Relaxed structures: Ta5W4Al

Films of Ta5W4Al were cut with (110) or (101) faces. Each has the bulk's composition, and bare surfaces. Indices refer to the conventional cell of the ordered crystal (P4/mmm). On the cubic axes of the simpler crystal in which Al and W aren't told apart, (110) is of the type {110} and (101) is of the type {510}. The in-plane lattice was held at the bulk's, and all atoms relaxed.

The (110) surface of Ta5W4Al (P4/mmm), 9.2 Å film, relaxed in r2SCAN:
40
Lattice="15.6619 0 0 0 4.6316 0 0 0 19.9063" pbc="T T F"
Al 7.831 0 6.003
W 4.806 0 6.506
W 10.856 0 6.506
W 1.589 0 6.598
W 14.073 0 6.598
Ta 0 2.316 6.595
Ta 3.19 2.316 6.602
Ta 6.315 2.316 6.582
Ta 9.347 2.316 6.582
Ta 12.472 2.316 6.602
Ta 6.305 0 8.671
Ta 9.357 0 8.671
Ta 0 0 8.814
Ta 3.194 0 8.788
Ta 12.468 0 8.788
W 1.611 2.316 8.808
W 4.83 2.316 8.816
W 10.832 2.316 8.816
W 14.051 2.316 8.808
Al 7.831 2.316 8.916
Al 7.831 0 10.991
W 1.611 0 11.098
W 4.83 0 11.09
W 10.832 0 11.09
W 14.051 0 11.098
Ta 0 2.316 11.093
Ta 3.194 2.316 11.118
Ta 12.468 2.316 11.118
Ta 6.305 2.316 11.236
Ta 9.357 2.316 11.236
Ta 0 0 13.311
Ta 3.19 0 13.305
Ta 6.315 0 13.325
Ta 9.347 0 13.325
Ta 12.472 0 13.305
W 1.589 2.316 13.308
W 14.073 2.316 13.308
W 4.806 2.316 13.4
W 10.856 2.316 13.4
Al 7.831 2.316 13.903

The (110) surface of Ta5W4Al (P4/mmm), 9.2 Å film, relaxed in PBEsol:
40
Lattice="15.5859 0 0 0 4.6028 0 0 0 19.9063" pbc="T T F"
Al 7.793 0 6.018
W 4.774 0 6.534
W 10.812 0 6.534
W 1.582 0 6.622
W 14.004 0 6.622
Ta 0 2.301 6.615
Ta 3.176 2.301 6.618
Ta 6.282 2.301 6.598
Ta 9.304 2.301 6.598
Ta 12.41 2.301 6.618
Ta 6.28 0 8.68
Ta 9.305 0 8.68
Ta 0 0 8.821
Ta 3.179 0 8.796
Ta 12.407 0 8.796
W 1.604 2.301 8.816
W 4.805 2.301 8.824
W 10.78 2.301 8.824
W 13.982 2.301 8.816
Al 7.793 2.301 8.912
Al 7.793 0 10.994
W 1.604 0 11.09
W 4.805 0 11.082
W 10.78 0 11.082
W 13.982 0 11.09
Ta 0 2.301 11.086
Ta 3.179 2.301 11.11
Ta 12.407 2.301 11.11
Ta 6.28 2.301 11.227
Ta 9.305 2.301 11.227
Ta 0 0 13.292
Ta 3.176 0 13.289
Ta 6.282 0 13.308
Ta 9.304 0 13.308
Ta 12.41 0 13.289
W 1.582 2.301 13.284
W 14.004 2.301 13.284
W 4.774 2.301 13.372
W 10.812 2.301 13.372
Al 7.793 2.301 13.889

The (101) surface of Ta5W4Al (P4/mmm), 9.6 Å film, relaxed in r2SCAN:
30
Lattice="16.0007 0 0 0 3.275 0 0 0 21.9305" pbc="T T F"
Ta 9.302 0 6.556
W 1.531 1.638 6.823
Ta 12.261 0 7.226
W 4.059 1.638 7.283
Al 7.241 1.638 7.37
Ta 15.486 0 7.807
W 10.346 1.638 8.292
Ta 2.448 0 8.726
Ta 5.49 0 8.946
W 13.515 1.638 8.924
Ta 8.429 0 9.525
W 0.563 1.638 9.802
Ta 11.557 0 10.187
W 3.804 1.638 10.506
Ta 14.66 0 10.965
Al 6.659 1.638 10.965
W 9.515 1.638 11.425
Ta 1.762 0 11.743
W 12.756 1.638 12.128
Ta 4.89 0 12.406
Ta 7.829 0 12.985
W 15.805 1.638 13.006
Ta 10.871 0 13.204
W 2.973 1.638 13.638
Ta 13.834 0 14.123
Al 6.078 1.638 14.561
W 9.26 1.638 14.648
Ta 1.058 0 14.704
W 11.788 1.638 15.108
Ta 4.017 0 15.374

The (101) surface of Ta5W4Al (P4/mmm), 9.6 Å film, relaxed in PBEsol:
30
Lattice="15.9221 0 0 0 3.2546 0 0 0 21.9305" pbc="T T F"
Ta 9.27 0 6.57
W 1.498 1.627 6.851
Ta 12.192 0 7.241
W 4.05 1.627 7.324
Al 7.185 1.627 7.345
Ta 15.399 0 7.818
W 10.294 1.627 8.313
Ta 2.434 0 8.743
W 13.449 1.627 8.944
Ta 5.477 0 8.958
Ta 8.379 0 9.52
W 0.559 1.627 9.809
Ta 11.498 0 10.189
W 3.785 1.627 10.51
Ta 14.588 0 10.965
Al 6.627 1.627 10.965
W 9.469 1.627 11.421
Ta 1.755 0 11.742
W 12.695 1.627 12.122
Ta 4.874 0 12.411
Ta 7.777 0 12.972
W 15.727 1.627 12.986
Ta 10.82 0 13.188
W 2.96 1.627 13.617
Ta 13.777 0 14.112
Al 6.069 1.627 14.585
W 9.203 1.627 14.606
Ta 1.062 0 14.69
W 11.756 1.627 15.08
Ta 3.984 0 15.36
